Relaxed structures: CrNbN2

In CrNbN2, every Nb atom was replaced by Ti, Mo, Ta or W. Each began in the structure of CrNbN2, and the atoms and the lattice relaxed within its symmetry.

CrNbN2 (P4/mmm), spin-polarized, unstable to distortion according to a learned potential, relaxed in r2SCAN (VASP):
{"group": "P4/mmm", "cell": {"a": 3.087, "c": 4.309}, "sites": [["Cr", "1c", 0.5, 0.5, 0], ["N", "1a", 0, 0, 0], ["N", "1d", 0.5, 0.5, 0.5], ["Nb", "1b", 0, 0, 0.5]]}

CrNbN2 (P4/mmm), spin-polarized, unstable to distortion according to a learned potential, relaxed in PBE (SIESTA):
{"group": "P4/mmm", "cell": {"a": 3.073, "c": 4.276}, "sites": [["Cr", "1c", 0.5, 0.5, 0], ["N", "1a", 0, 0, 0], ["N", "1d", 0.5, 0.5, 0.5], ["Nb", "1b", 0, 0, 0.5]]}

CrWN2 (P4/mmm), spin-polarized, unstable to distortion according to a learned potential, relaxed in PBEsol (VASP):
{"group": "P4/mmm", "cell": {"a": 2.996, "c": 4.173}, "sites": [["Cr", "1c", 0.5, 0.5, 0], ["N", "1a", 0, 0, 0], ["N", "1d", 0.5, 0.5, 0.5], ["W", "1b", 0, 0, 0.5]]}

CrMoN2 (P4/mmm), held on the lattice of CrNbN2, spin-polarized, relaxed in PBEsol (VASP):
{"group": "P4/mmm", "cell": {"a": 3.025, "c": 4.219}, "sites": [["Cr", "1c", 0.5, 0.5, 0], ["Mo", "1b", 0, 0, 0.5], ["N", "1a", 0, 0, 0], ["N", "1d", 0.5, 0.5, 0.5]]}
